Crystal record: Sr5Bi2OTe (P4/mmm)

Sr5Bi2OTe was derived from Ba5Bi2OSe (P4/mmm) by replacing Ba by Sr, then replacing Se by Te.

VASP relaxed the cell in HSE06, with PBE PAW potentials (O, Sr_sv, Te_GW, Bi_d), a 520 eV cutoff, Gaussian smearing of 0.02 eV, 25% exact exchange screened at 0.2 1/Å, and energies, forces and stresses corrected to twice the k-points along each axis by r2SCAN's change. A copy was also relaxed with r2SCAN (VASP) and the machine-learned potential SevenNet-0.

Computing times, on virtual CPUs of a shared Intel Xeon server
Method | k-points | One run
HSE06 (VASP) | 3×3×1 | 6.7 min on 2 CPUs
r2SCAN (VASP) | 5×5×2 | 5 min on 1 CPU
r2SCAN+rVV10 (VASP) | 5×5×2 | 3 min on 6 CPUs
TASK (VASP) | 5×5×2 | 4.3 min on 1 CPU
DSH (VASP) | 3×3×1 | 2.6 min on 4 CPUs
SevenNet-0 | n/a | under 1 s on 1 CPU
One run is the wall time to compute the 9-atom cell from scratch, at fixed geometry with those k-points, plus any analysis of its bands, orbitals and charges, which differs between methods. One run of DSH (VASP) leaves out the run for its permittivity. Semilocal runs correct the energies, forces and stresses of HSE06 (VASP) for a coarse k-mesh, and a single run's time leaves them out.

Spin-orbit coupling is left out of the properties listed below, though the crystal holds Bi and Te. The HSE06 k-mesh is coarse, which can put its gap about 0.1 eV off.

The crystal is tetragonal (P4/mmm). Its primitive cell in POSCAR format:
Sr5Bi2OTe
1.0
4.9737 0 0
0 4.9737 0
0 0 12.1555
O Te Sr Bi
1 1 5 2
Direct
0.5 0.5 0.5
0.5 0.5 0
0 0 0
0 0.5 0.5
0.5 0 0.5
0.5 0.5 0.2641
0.5 0.5 0.7359
0 0 0.2951
0 0 0.7049

At 0 K, PBEsol in the program VASP finds no imaginary vibration at the zone centre, though SevenNet-0 finds it unstable, with imaginary vibration at the zone centre (down to 41i cm⁻¹).

Property | HSE06 | r2SCAN | SevenNet-0
Band gap (eV) | 1.40 | 1.18 | n/a
Formation energy (eV/atom) | −1.662 | −1.772 | −1.531
Volume per atom (Å³) | 33.41 | 33.52 | 33.92
Bulk modulus (GPa) | 38 | 39 | 35

In HSE06 the gap is direct; the valence edge is mainly Bi p; the conduction edge is mainly Sr d. TASK in the program VASP disagrees on the band gap, giving 2.01 eV. PBEsol in the program VASP disagrees on the band gap, giving 0.71 eV.